MoWO6 (P21/m)

MoWO6 was built from WO3 (P4/nmm) by making a 2 + 2 superlattice of W and Mo (100) planes.

How was it computed?
We optimised the atoms and lattice with plane-wave PBE, keeping the symmetry. For comparison we relaxed it with the machine-learned potential SevenNet-0.

Computing times, on virtual CPUs of a shared Intel Xeon (Granite Rapids) server
Method | k-points | One run
PBE | 7×5×3 | 2 min on 1 CPU
SevenNet-0 | n/a | under 1 s on 1 CPU
One run is the wall time to compute the 16-atom cell from scratch, at fixed geometry with those k-points, plus any analysis of its bands, orbitals and charges, which differs between methods.

A machine-learned potential finds that this structure, once disturbed, distorts and gains at least 7 meV per atom. Spin-orbit coupling is left out of the properties listed below, though the crystal holds W.

What does the calculation predict?
Property | PBE | SevenNet-0
Band gap (eV) | 0.19 | n/a
Formation energy (eV/atom) | −2.043 | n/a
Volume per atom (Å³) | 14.49 | 14.53
Bulk modulus (GPa) | 106 | 156
Shear modulus (GPa) | 72 | 79

The PBE gap is so narrow that the bands may be crossed or inverted.

What is known of its stability?
At 0 K, PBE finds it unstable, with imaginary vibration at the zone centre (down to 391i cm⁻¹).

Where are the atoms?
The crystal is monoclinic (P21/m). Its primitive cell in POSCAR format:
MoWO6
1.0
0 -4.1065 -0.0003
-5.314 0 0
0 -0.0007 -10.6253
O Mo W
12 2 2
Direct
0.4975 0 0.7492
0.5 0 0.2507
0.5 0.5 0.9993
0.5025 0.5 0.5008
0.0009 0.7504 0.8744
0.9991 0.7496 0.3756
0.0009 0.2496 0.8744
0.9991 0.2504 0.3756
0 0.25 0.625
0 0.25 0.125
0 0.75 0.625
0 0.75 0.125
0.0811 0 0.7494
0.9189 0.5 0.5006
0.0754 0 0.2505
0.9246 0.5 0.9995

Mo has 5 O at 1.71 to 1.90 Å; W has 5 O at 1.74 to 1.91 Å.